Crystal record: NaCaCdP (F-43m)

NaCaCdP was derived from NaCaCdBi (F-43m) by replacing Bi by P.

Method
HSE06: hybrid DFT (VASP), gave the structure
r2SCAN: meta-GGA DFT (VASP), relaxed for itself
PET-OMAD-S: machine-learned potential, relaxed for itself
SCAN+rVV10: meta-GGA DFT (VASP), relaxed for itself

Computing times, on virtual CPUs of a shared Intel Xeon server
Method | k-points | One run
HSE06 (VASP) | 4×4×4 | not given
r2SCAN (VASP) | 6×6×6 | not given
SCAN+rVV10 (VASP) | 6×6×6 | not given
MS2 (GPAW) | 6×6×6 | 61 s on 2 CPUs
HSEsol (VASP) | 3×3×3 | not given
PET-OMAD-S | n/a | under 1 s on 1 CPU
One run is the wall time to compute the 4-atom cell from scratch, at fixed geometry with those k-points, plus any analysis of its bands, orbitals and charges, which differs between methods. Semilocal runs correct the energies, forces and stresses of HSE06 (VASP) and HSEsol (VASP) for a coarse k-mesh, and a single run's time leaves them out.

The formation energy's elemental references include orthorhombic P. SCAN+rVV10 is the meta-GGA SCAN with nonlocal correlation for dispersion forces. SCAN+rVV10 typically makes a semiconductor's gap 0.8 eV too narrow.

Structure
The crystal is cubic (F-43m). Its primitive cell in fractional coordinates:
a, b, c = 5.097, 5.097, 5.097 Å; α, β, γ = 60°, 60°, 60°
Na 0 0 0
Ca 0.5 0.5 0.5
Cd 0.75 0.75 0.75
P 0.25 0.25 0.25

Properties
Property | Method and value
Band gap (eV) | HSE06 gives 0.16, r2SCAN gives 0.16, SCAN+rVV10 gives 0.16
Formation energy (eV/atom) | HSE06 gives −0.382, r2SCAN gives −0.483, PET-OMAD-S gives −0.391, SCAN+rVV10 gives −0.492
Volume per atom (Å³) | HSE06 gives 23.41, r2SCAN gives 23.06, PET-OMAD-S gives 22.48, SCAN+rVV10 gives 22.65
Bulk modulus (GPa) | PET-OMAD-S gives 38
Shear modulus (GPa) | PET-OMAD-S gives 19
Debye temperature from elasticity (K) | PET-OMAD-S gives 261
Highest TO phonon at Γ (cm⁻¹) | PET-OMAD-S gives 191

The HSE06 gap is so narrow that the bands may be crossed or inverted.

Stability
At 0 K, PBEsol in the program VASP finds it unstable, with imaginary vibration at the zone centre (down to 25i cm⁻¹), though PBEsol in the program GPAW finds no imaginary vibration at the zone centre.